Li4H8O4I3Cl (Pm)

Li4H8O4I3Cl was derived from LiH2OCl (Cmcm) by replacing 75% of the Cl by Br in an ordered pattern, then replacing Br by I.

Method
PBEsol: plane-wave DFT (VASP), gave the structure
HSE06@PBE: hybrid DFT (GPAW), at the PBEsol geometry
r2SCAN: meta-GGA DFT (VASP), at the PBEsol geometry

Computing times, on virtual CPUs of a shared server
Method | k-points | One run
PBEsol (VASP) | 4×4×3 | not given
r2SCAN (VASP) | 4×4×3 | not given
HSE06@PBE (GPAW) | 2×2×2 | 1.7 min on 4 CPUs
One run is the wall time to compute the 20-atom cell from scratch, at fixed geometry with those k-points, plus any analysis of its bands, orbitals and charges, which differs between methods.

Spin-orbit coupling is left out of the properties listed below, though the crystal holds I. The formation energy's elemental references include the I2 molecule.

Structure
Monoclinic, Pm (No. 6), with a = 5.848 Å, b = 8.002 Å, c = 5.921 Å, β = 92.3°
H 2c (0.101, 0.293, 0.282), 2c (0.726, 0.189, 0.895), 2c (0.317, 0.310, 0.139), 2c (0.888, 0.185, 0.692)
Li 2c (0.461, 0.220, 0.538), 1a (0.223, 0, 0.134), 1b (0.783, 1/2, 0.771)
O 2c (0.749, 0.241, 0.744), 2c (0.251, 0.236, 0.256)
I 1b (0.278, 1/2, 0.787), 1a (0.728, 0, 0.221), 1b (0.782, 1/2, 0.276)
Cl 1a (0.219, 0, 0.719)

Properties
Band gap (eV): PBEsol gives 3.52, HSE06@PBE gives 4.63, r2SCAN gives 4.29
Formation energy (eV/atom): PBEsol gives −1.292
Volume per atom (Å³): PBEsol gives 13.84
Harmonic-mean electron mass (m_e): PBEsol gives 0.343
Harmonic-mean hole mass (m_e): PBEsol gives 0.67

In PBEsol the gap is direct; the valence edge is mainly I p. The machine-learned potential MACE-MPA-0 has no result, as it relaxes the crystal to another structure.